Relaxed structures: InGaAsSb

Films of InGaAsSb with (010) faces were cut to different thicknesses. Each has the bulk's composition, and bare surfaces. Indices refer to the conventional cell of the ordered crystal (Cm). The in-plane lattice was held at the bulk's, and all atoms relaxed.

InGaAsSb (Cm), relaxed in r2SCAN:
{"group": "Cm", "cell": {"a": 14.384, "b": 4.328, "c": 7.493, "beta": 100.05}, "sites": [["As", "2a", 0.0528, 0.5, 0.1789], ["As", "2a", 0.3209, 0.5, 0.9473], ["Ga", "2a", 0.0053, 0.5, 0.4856], ["Ga", "2a", 0.4947, 0.5, 0.0113], ["In", "2a", 0.2403, 0.5, 0.2355], ["In", "2a", 0.2581, 0, 0.7662], ["Sb", "2a", 0.0589, 0, 0.6896], ["Sb", "2a", 0.3191, 0, 0.4356]]}

InGaAsSb (Cm), relaxed in PBEsol:
{"group": "Cm", "cell": {"a": 14.324, "b": 4.312, "c": 7.463, "beta": 100.08}, "sites": [["As", "2a", 0.0528, 0.5, 0.1785], ["As", "2a", 0.3207, 0.5, 0.9473], ["Ga", "2a", 0.0056, 0.5, 0.4857], ["Ga", "2a", 0.4949, 0.5, 0.0115], ["In", "2a", 0.2401, 0.5, 0.2356], ["In", "2a", 0.2579, 0, 0.766], ["Sb", "2a", 0.0587, 0, 0.6898], ["Sb", "2a", 0.3192, 0, 0.4357]]}

InGaAsSb (Cm), relaxed in r2SCAN+D3(BJ)-ATM:
{"group": "Cm", "cell": {"a": 14.328, "b": 4.309, "c": 7.46, "beta": 100.05}, "sites": [["As", "2a", 0.0527, 0.5, 0.1786], ["As", "2a", 0.321, 0.5, 0.9474], ["Ga", "2a", 0.0054, 0.5, 0.4856], ["Ga", "2a", 0.4948, 0.5, 0.0113], ["In", "2a", 0.24, 0.5, 0.2353], ["In", "2a", 0.258, 0, 0.7663], ["Sb", "2a", 0.0589, 0, 0.6898], ["Sb", "2a", 0.3192, 0, 0.4357]]}

The (010) surface of InGaAsSb (Cm), 4.3 Å film, relaxed in r2SCAN:
16
Lattice="7.4924 0.001 0 -2.5138 14.1627 0 0 0 15.1559" pbc="T T F"
Sb 3.61 2.342 5.927
Sb 1.009 6.222 6.193
As -1.462 9.55 6.322
As 3.542 13.209 6.494
In 1.414 3.595 7.153
Ga -1.176 7.318 7.239
Ga 3.988 0.087 7.255
In 3.998 10.789 7.443
In 5.254 3.707 7.713
Ga 0.081 0.237 7.917
Ga 2.731 7.169 7.901
In 0.157 10.677 8.003
As 4.799 6.128 8.661
As -0.205 2.469 8.834
Sb -0.248 13.304 8.963
Sb 2.354 9.424 9.229

The (010) surface of InGaAsSb (Cm), 4.3 Å film, relaxed in PBEsol:
16
Lattice="7.4631 0 0 -2.5058 14.1029 0 0 0 15.1559" pbc="T T F"
Sb 3.6 2.343 5.948
Sb 0.993 6.183 6.195
As -1.456 9.501 6.293
As 3.521 13.156 6.456
In 1.411 3.579 7.184
Ga 3.974 0.087 7.266
Ga -1.175 7.286 7.257
In 3.991 10.75 7.425
In 5.244 3.699 7.731
Ga 0.078 0.235 7.899
Ga 2.721 7.139 7.89
In 0.158 10.631 7.972
As 4.774 6.105 8.7
As -0.203 2.45 8.863
Sb -0.26 13.234 8.961
Sb 2.347 9.395 9.208

The (010) surface of InGaAsSb (Cm), 6.5 Å film, relaxed in r2SCAN:
24
Lattice="7.4924 0.001 0 -2.5138 14.1627 0 0 0 17.3118" pbc="T T F"
Sb 3.888 2.586 6.078
As -1.296 9.585 6.242
Sb 1.128 6.322 6.262
As 3.825 13.427 6.421
In 1.369 3.574 6.835
In 3.974 10.832 6.833
Ga 4.112 0.106 6.932
Ga -1.244 7.278 7.008
As -0.158 2.431 8.656
In 4.866 3.455 8.656
As 4.75 6.177 8.656
Ga 2.286 6.842 8.656
Sb 2.301 9.508 8.656
In -0.376 10.356 8.656
Sb -0.167 13.222 8.656
Ga 4.738 14.093 8.656
Ga -1.244 7.278 10.304
Ga 4.112 0.106 10.379
In 1.369 3.574 10.477
In 3.974 10.832 10.479
As 3.825 13.427 10.891
Sb 1.128 6.322 11.05
As -1.296 9.585 11.07
Sb 3.888 2.586 11.234

The (010) surface of InGaAsSb (Cm), 6.5 Å film, relaxed in PBEsol:
24
Lattice="7.4631 0 0 -2.5058 14.1029 0 0 0 17.3118" pbc="T T F"
Sb 3.882 2.578 6.088
As -1.284 9.546 6.237
Sb 1.128 6.311 6.263
As 3.815 13.378 6.414
In 1.378 3.574 6.856
In 3.965 10.791 6.855
Ga 4.092 0.104 6.956
Ga -1.24 7.246 7.028
As -0.157 2.42 8.656
In 4.841 3.43 8.656
As 4.716 6.139 8.656
Ga 2.259 6.795 8.656
Sb 2.286 9.459 8.656
In -0.394 10.291 8.656
Sb -0.186 13.152 8.656
Ga 4.697 14.022 8.656
Ga -1.24 7.246 10.284
Ga 4.092 0.104 10.355
In 1.378 3.574 10.456
In 3.965 10.791 10.456
As 3.815 13.378 10.898
Sb 1.128 6.311 11.049
As -1.284 9.546 11.075
Sb 3.882 2.578 11.224

The (010) surface of InGaAsSb (Cm), 8.6 Å film, relaxed in r2SCAN:
32
Lattice="7.4924 0.001 0 -2.5138 14.1627 0 0 0 19.4677" pbc="T T F"
Sb 3.833 2.554 5.943
As -1.285 9.584 6.18
Sb 1.174 6.317 6.303
As 3.792 13.438 6.468
Ga 4.091 0.147 6.994
In 1.437 3.588 6.987
In 4.05 10.861 6.959
Ga -1.152 7.345 7.113
In 4.95 3.544 8.374
In -0.243 10.435 8.471
Ga 2.463 6.924 8.572
Ga 4.757 14.142 8.632
As -0.148 2.463 8.744
As 4.872 6.22 8.717
Sb -0.163 13.261 8.682
Sb 2.4 9.568 8.772
Sb 3.657 2.487 10.695
As -1.405 9.544 10.724
Sb 1.094 6.18 10.786
Ga 6.014 7.06 10.836
As 3.615 13.301 10.751
Ga 1.206 14.006 10.895
In 1.014 3.353 10.997
In 3.693 10.625 11.094
Ga 0.105 0.264 12.354
In 5.306 3.779 12.509
Ga 2.834 7.228 12.474
In 0.18 10.669 12.48
As 5.049 6.357 13
Sb -0.083 13.399 13.164
As -0.028 2.503 13.288
Sb 2.576 9.635 13.525

The (010) surface of InGaAsSb (Cm), 8.6 Å film, relaxed in PBEsol:
32
Lattice="7.4631 0 0 -2.5058 14.1029 0 0 0 19.4677" pbc="T T F"
Sb 3.821 2.547 5.953
As -1.277 9.545 6.169
Sb 1.168 6.293 6.314
As 3.777 13.383 6.462
Ga 4.073 0.15 7.022
In 1.449 3.581 7.032
In 4.043 10.817 6.989
Ga -1.144 7.321 7.139
In 4.931 3.527 8.372
In -0.246 10.387 8.459
Ga 2.446 6.886 8.577
Ga 4.725 14.074 8.633
As 4.846 6.187 8.729
Sb -0.176 13.202 8.693
As -0.149 2.451 8.766
Sb 2.388 9.524 8.789
Sb 3.641 2.473 10.678
As -1.402 9.502 10.702
As 3.593 13.239 10.739
Sb 1.077 6.15 10.775
Ga 5.978 7.023 10.835
Ga 1.193 13.938 10.891
In 1.007 3.336 11.009
In 3.678 10.579 11.095
Ga 0.108 0.269 12.328
Ga 2.82 7.201 12.446
In 0.196 10.633 12.436
In 5.296 3.765 12.478
As 5.03 6.331 13.005
Sb -0.085 13.345 13.154
As -0.024 2.493 13.299
Sb 2.568 9.598 13.515

The (010) surface of InGaAsSb (Cm), 10.8 Å film, relaxed in r2SCAN:
40
Lattice="7.4924 0.001 0 -2.5138 14.1627 0 0 0 21.6236" pbc="T T F"
Sb 3.893 2.582 5.983
As -1.224 9.606 6.227
Sb 1.17 6.332 6.297
As 3.851 13.481 6.502
In 1.458 3.603 6.92
In 4.091 10.895 6.874
Ga 4.139 0.165 7.002
Ga -1.15 7.353 7.128
In 4.959 3.548 8.457
Ga 2.436 6.92 8.59
Sb 2.396 9.56 8.589
In -0.244 10.433 8.57
As -0.127 2.466 8.652
As 4.852 6.227 8.727
Sb -0.126 13.268 8.678
Ga 4.804 14.157 8.689
Sb 3.73 2.551 10.812
In 1.052 3.399 10.812
Sb 1.099 6.219 10.812
Ga 6 7.068 10.812
As -1.397 9.556 10.812
In 3.698 10.67 10.812
As 3.71 13.346 10.812
Ga 1.307 14.057 10.812
As 4.852 6.227 12.897
Sb -0.126 13.268 12.946
Ga 4.804 14.157 12.934
As -0.127 2.466 12.972
Ga 2.436 6.92 13.033
Sb 2.396 9.56 13.035
In -0.244 10.433 13.054
In 4.959 3.548 13.167
Ga -1.15 7.353 14.496
Ga 4.139 0.165 14.622
In 1.458 3.603 14.704
In 4.091 10.895 14.75
As 3.851 13.481 15.121
Sb 1.17 6.332 15.327
As -1.224 9.606 15.396
Sb 3.893 2.582 15.64

The (010) surface of InGaAsSb (Cm), 10.8 Å film, relaxed in PBEsol:
40
Lattice="7.4631 0 0 -2.5058 14.1029 0 0 0 21.6236" pbc="T T F"
Sb 3.883 2.574 6
As -1.207 9.57 6.231
Sb 1.166 6.317 6.311
As 3.836 13.433 6.506
In 4.089 10.856 6.906
Ga 4.117 0.165 7.035
In 1.469 3.602 6.954
Ga -1.145 7.327 7.158
In 4.936 3.526 8.466
Ga 2.419 6.882 8.6
Sb 2.389 9.515 8.597
In -0.247 10.379 8.577
As -0.126 2.456 8.661
As 4.824 6.19 8.737
Sb -0.141 13.204 8.692
Ga 4.773 14.091 8.698
Sb 3.714 2.537 10.812
In 1.048 3.39 10.812
Sb 1.089 6.199 10.812
Ga 5.969 7.029 10.812
As -1.394 9.511 10.812
In 3.682 10.624 10.812
As 3.689 13.286 10.812
Ga 1.294 13.991 10.812
As 4.824 6.19 12.886
Sb -0.141 13.204 12.932
Ga 4.773 14.091 12.926
As -0.126 2.456 12.963
Ga 2.419 6.882 13.023
Sb 2.389 9.515 13.027
In -0.247 10.379 13.046
In 4.936 3.526 13.158
Ga -1.145 7.327 14.466
Ga 4.117 0.165 14.589
In 1.469 3.602 14.669
In 4.089 10.856 14.718
As 3.836 13.433 15.118
Sb 1.166 6.317 15.313
As -1.207 9.57 15.393
Sb 3.883 2.574 15.624

The (010) surface of InGaAsSb (Cm), 10.8 Å film, relaxed in r2SCAN+D3(BJ)-ATM:
40
Lattice="7.4605 0.0011 0 -2.5029 14.1073 0 0 0 21.6236" pbc="T T F"
Sb 3.881 2.576 5.988
As -1.216 9.569 6.231
Sb 1.169 6.309 6.303
As 3.841 13.432 6.508
In 1.451 3.587 6.929
In 4.071 10.852 6.882
Ga 4.121 0.165 7.01
Ga -1.146 7.323 7.135
In 4.935 3.534 8.462
Ga 2.424 6.89 8.597
Sb 2.385 9.522 8.598
In -0.248 10.391 8.575
As -0.128 2.455 8.66
As 4.831 6.202 8.735
Sb -0.125 13.216 8.686
Ga 4.784 14.1 8.696
Sb 3.714 2.54 10.812
In 1.046 3.387 10.812
Sb 1.092 6.196 10.812
Ga 5.973 7.039 10.812
As -1.393 9.517 10.812
In 3.681 10.63 10.812
As 3.696 13.294 10.812
Ga 1.303 14.001 10.812
As 4.831 6.202 12.889
Sb -0.125 13.216 12.938
Ga 4.784 14.1 12.927
As -0.128 2.455 12.964
Ga 2.424 6.89 13.026
Sb 2.385 9.522 13.026
In -0.248 10.391 13.048
In 4.935 3.534 13.161
Ga -1.146 7.323 14.488
Ga 4.121 0.165 14.614
In 1.451 3.587 14.695
In 4.071 10.852 14.742
As 3.841 13.432 15.115
Sb 1.169 6.309 15.32
As -1.216 9.569 15.393
Sb 3.881 2.576 15.636
